Relaxed structures: Zr5AlSn3

One point defect at a time was put into Zr5AlSn3: Zr vacancy (7-fold site); Sn vacancy; Sn interstitial. The perfect cell has 36 atoms. Its lattice was held, and the atoms relaxed.

A neutral Zr vacancy (7-fold site) in Zr5AlSn3 (P63/mcm), 36-atom cell, relaxed in r2SCAN:
{"group": "Amm2", "cell": {"a": 11.796, "b": 15.085, "c": 8.71}, "sites": [["Al", "4c", 0.1143, 0, 0.0361], ["Al", "4c", 0.3766, 0, 0.9972], ["Sn", "2a", 0, 0, 0.5982], ["Sn", "2b", 0.5, 0, 0.6127], ["Sn", "4c", 0.2489, 0, 0.3805], ["Sn", "4d", 0, 0.1805, 0.1917], ["Sn", "4e", 0.5, 0.1938, 0.1918], ["Sn", "8f", 0.2499, 0.1923, 0.8044], ["Zr", "2b", 0.5, 0, 0.267], ["Zr", "4c", 0.2406, 0, 0.7367], ["Zr", "4d", 0, 0.1302, 0.8581], ["Zr", "4e", 0.5, 0.135, 0.8642], ["Zr", "8f", 0.1242, 0.1702, 0.5025], ["Zr", "8f", 0.2571, 0.1367, 0.13], ["Zr", "8f", 0.3734, 0.1663, 0.4977]]}

A neutral Zr vacancy (7-fold site) in Zr5AlSn3 (P63/mcm), 36-atom cell, relaxed in PBEsol:
{"group": "Amm2", "cell": {"a": 11.67, "b": 14.945, "c": 8.628}, "sites": [["Al", "4c", 0.1245, 0, 0.9974], ["Al", "4c", 0.3851, 0, 0.0348], ["Sn", "2a", 0, 0, 0.6143], ["Sn", "2b", 0.5, 0, 0.5947], ["Sn", "4c", 0.2533, 0, 0.3798], ["Sn", "4d", 0, 0.1934, 0.1917], ["Sn", "4e", 0.5, 0.1789, 0.1913], ["Sn", "8f", 0.2499, 0.1916, 0.8057], ["Zr", "2a", 0, 0, 0.2684], ["Zr", "4c", 0.2595, 0, 0.7339], ["Zr", "4d", 0, 0.1356, 0.8643], ["Zr", "4e", 0.5, 0.131, 0.8555], ["Zr", "8f", 0.1267, 0.166, 0.4979], ["Zr", "8f", 0.2432, 0.1378, 0.1319], ["Zr", "8f", 0.3758, 0.1709, 0.503]]}

A neutral Sn vacancy in Zr5AlSn3 (P63/mcm), 36-atom cell, relaxed in r2SCAN:
{"group": "Amm2", "cell": {"a": 11.796, "b": 15.085, "c": 8.71}, "sites": [["Al", "4c", 0.1226, 0, 0.0002], ["Al", "4c", 0.3746, 0, 0.0014], ["Sn", "2b", 0.5, 0, 0.6157], ["Sn", "4c", 0.2477, 0, 0.3875], ["Sn", "4d", 0, 0.1914, 0.1889], ["Sn", "4e", 0.5, 0.1928, 0.1939], ["Sn", "8f", 0.2495, 0.192, 0.8073], ["Zr", "2a", 0, 0, 0.2789], ["Zr", "2b", 0.5, 0, 0.2721], ["Zr", "4c", 0.2512, 0, 0.7302], ["Zr", "4d", 0, 0.1328, 0.8571], ["Zr", "4e", 0.5, 0.1343, 0.8663], ["Zr", "8f", 0.1244, 0.1668, 0.4987], ["Zr", "8f", 0.2502, 0.1348, 0.135], ["Zr", "8f", 0.3744, 0.1671, 0.5007]]}

A neutral Sn vacancy in Zr5AlSn3 (P63/mcm), 36-atom cell, relaxed in PBEsol:
{"group": "Amm2", "cell": {"a": 11.67, "b": 14.945, "c": 8.628}, "sites": [["Al", "4c", 0.1258, 0, 0.0005], ["Al", "4c", 0.3785, 0, 0.0036], ["Sn", "2a", 0, 0, 0.6171], ["Sn", "4c", 0.2505, 0, 0.3864], ["Sn", "4d", 0, 0.1923, 0.1934], ["Sn", "4e", 0.5, 0.1901, 0.1866], ["Sn", "8f", 0.2503, 0.1915, 0.8079], ["Zr", "2a", 0, 0, 0.273], ["Zr", "2b", 0.5, 0, 0.2876], ["Zr", "4c", 0.2517, 0, 0.7287], ["Zr", "4d", 0, 0.1352, 0.8656], ["Zr", "4e", 0.5, 0.1321, 0.8516], ["Zr", "8f", 0.1256, 0.1672, 0.5007], ["Zr", "8f", 0.2497, 0.1356, 0.1361], ["Zr", "8f", 0.3756, 0.1666, 0.4987]]}

A neutral Sn interstitial in Zr5AlSn3 (P63/mcm), 36-atom cell, relaxed in r2SCAN:
37
Lattice="8.7096 0 0 -4.3548 7.5427 0 0 0 11.796" pbc="T T T"
Al 8.611 0.079 0.01
Zr -0.114 5.082 0.11
Sn 5.632 4.522 0.568
Zr -2.034 7.445 1.44
Sn 5.301 0.102 1.525
Zr -1.284 2.228 1.467
Sn 1.635 2.896 1.483
Zr 3.072 5.571 1.514
Al -2.116 4.741 2.718
Zr 4.359 2.679 2.922
Sn -0.036 0.121 2.966
Zr 0.378 5.124 3.056
Sn 3.405 0.109 4.415
Zr 6.318 0.072 4.52
Zr 1.235 2.132 4.524
Sn -1.679 2.962 4.532
Sn 2.76 4.695 4.568
Zr -3.26 5.781 4.758
Zr 4.323 2.581 5.959
Zr 0.005 5.134 5.96
Al -0.113 0.214 6.062
Zr 2.308 0.072 7.361
Sn 5.311 0.075 7.429
Zr 7.419 2.227 7.373
Sn 1.619 2.986 7.43
Sn 5.985 4.716 7.403
Zr 3.137 5.583 7.444
Al 8.553 0.239 8.773
Zr 4.257 2.564 8.842
Zr -0.071 5.094 8.868
Zr 5.315 5.754 10.025
Sn 6.958 2.943 10.283
Sn -1.079 7.523 10.269
Zr 6.277 0.026 10.362
Zr 1.109 2.067 10.361
Sn 2.538 4.661 10.356
Zr 4.127 2.34 11.724

A neutral Sn interstitial in Zr5AlSn3 (P63/mcm), 36-atom cell, relaxed in PBEsol:
37
Lattice="8.6284 0 0 -4.3142 7.4724 0 0 0 11.6697" pbc="T T T"
Al 8.528 0.073 0.006
Zr -0.109 5.032 0.105
Sn 5.576 4.491 0.565
Zr -2.004 7.381 1.415
Sn 5.263 0.101 1.508
Zr -1.275 2.215 1.451
Sn 1.619 2.858 1.472
Zr 3.041 5.502 1.508
Al -2.093 4.715 2.701
Sn -0.034 0.119 2.934
Zr 4.319 2.65 2.893
Zr 0.384 5.076 3.021
Sn 3.36 0.105 4.361
Zr 6.244 0.062 4.462
Zr 1.23 2.122 4.472
Sn -1.66 2.917 4.484
Sn 2.739 4.654 4.523
Zr -3.236 5.724 4.72
Zr 4.281 2.552 5.896
Zr 0.001 5.083 5.89
Al -0.121 0.222 5.993
Zr 2.296 0.067 7.276
Sn 5.271 0.073 7.347
Zr 7.341 2.221 7.297
Sn 5.927 4.676 7.323
Sn 1.598 2.949 7.351
Zr 3.105 5.52 7.367
Al 8.469 0.245 8.685
Zr 4.218 2.543 8.749
Zr -0.067 5.047 8.772
Zr 5.274 5.692 9.907
Sn 6.897 2.911 10.172
Sn -1.079 7.453 10.155
Zr 6.199 0.026 10.251
Zr 1.107 2.063 10.256
Sn 2.524 4.627 10.251
Zr 4.092 2.318 11.597
